Relaxed structures: Pd2NiAu

Films of Pd2NiAu with (110) faces were cut to different thicknesses. Each has the bulk's composition, and bare surfaces. The in-plane lattice was held at the bulk's, and all atoms relaxed.

Pd2NiAu (P4/mmm), spin-polarized, relaxed in r2SCAN:
{"group": "P4/mmm", "cell": {"a": 2.827, "c": 7.302}, "sites": [["Au", "1b", 0, 0, 0.5], ["Ni", "1a", 0, 0, 0], ["Pd", "2h", 0.5, 0.5, 0.2193]]}

The (110) surface of Pd2NiAu (P4/mmm), 3.9 Å film, spin-polarized, relaxed in r2SCAN (doubtful: the run may have ended in a false, metastable or unconverged electronic or spin state):
8
Lattice="7.305 0 0 0 3.9967 0 0 0 14.9653" pbc="T T F"
Pd 1.653 0 6.487
Pd 5.652 0 6.487
Au 3.652 1.998 6.461
Ni 0 1.998 6.656
Ni 0 0 8.309
Au 3.652 0 8.504
Pd 1.653 1.998 8.478
Pd 5.652 1.998 8.478

The (110) surface of Pd2NiAu (P4/mmm), 3.9 Å film, spin-polarized, relaxed in PBEsol:
8
Lattice="7.3446 0 0 0 3.9317 0 0 0 14.9653" pbc="T T F"
Pd 1.709 0 6.502
Pd 5.636 0 6.502
Au 3.672 1.966 6.46
Ni 0 1.966 6.712
Ni 0 0 8.254
Au 3.672 0 8.505
Pd 1.709 1.966 8.463
Pd 5.636 1.966 8.463

The (110) surface of Pd2NiAu (P4/mmm), 5.9 Å film, spin-polarized, relaxed in r2SCAN:
12
Lattice="7.305 0 0 0 3.9967 0 0 0 16.9306" pbc="T T F"
Au 3.652 1.998 6.406
Pd 1.597 0 6.474
Pd 5.708 0 6.474
Ni 0 1.998 6.643
Ni 0 0 8.465
Au 3.652 0 8.465
Pd 1.68 1.998 8.465
Pd 5.625 1.998 8.465
Ni 0 1.998 10.288
Pd 1.597 0 10.456
Pd 5.708 0 10.456
Au 3.652 1.998 10.525

The (110) surface of Pd2NiAu (P4/mmm), 5.9 Å film, spin-polarized, relaxed in PBEsol:
12
Lattice="7.3446 0 0 0 3.9317 0 0 0 16.9306" pbc="T T F"
Au 3.672 1.966 6.394
Pd 1.622 0 6.514
Pd 5.723 0 6.514
Ni 0 1.966 6.789
Ni 0 0 8.465
Au 3.672 0 8.465
Pd 1.788 1.966 8.465
Pd 5.557 1.966 8.465
Ni 0 1.966 10.142
Pd 1.622 0 10.416
Pd 5.723 0 10.416
Au 3.672 1.966 10.536

The (110) surface of Pd2NiAu (P4/mmm), 7.9 Å film, spin-polarized, relaxed in r2SCAN:
16
Lattice="7.305 0 0 0 3.9967 0 0 0 18.8959" pbc="T T F"
Au 3.652 1.998 6.373
Pd 1.566 0 6.475
Pd 5.739 0 6.475
Ni 0 1.998 6.616
Au 3.652 0 8.389
Ni 0 0 8.51
Pd 1.667 1.998 8.45
Pd 5.638 1.998 8.45
Pd 1.667 0 10.445
Pd 5.638 0 10.445
Ni 0 1.998 10.386
Au 3.652 1.998 10.506
Ni 0 0 12.279
Pd 1.566 1.998 12.421
Pd 5.739 1.998 12.421
Au 3.652 0 12.523

The (110) surface of Pd2NiAu (P4/mmm), 7.9 Å film, spin-polarized, relaxed in PBEsol:
16
Lattice="7.3446 0 0 0 3.9317 0 0 0 18.8959" pbc="T T F"
Au 3.672 1.966 6.401
Pd 1.588 0 6.525
Pd 5.756 0 6.525
Ni 0 1.966 6.733
Au 3.672 0 8.396
Ni 0 0 8.535
Pd 1.721 1.966 8.473
Pd 5.624 1.966 8.473
Pd 1.721 0 10.423
Pd 5.624 0 10.423
Ni 0 1.966 10.361
Au 3.672 1.966 10.5
Ni 0 0 12.163
Pd 1.588 1.966 12.37
Pd 5.756 1.966 12.37
Au 3.672 0 12.495
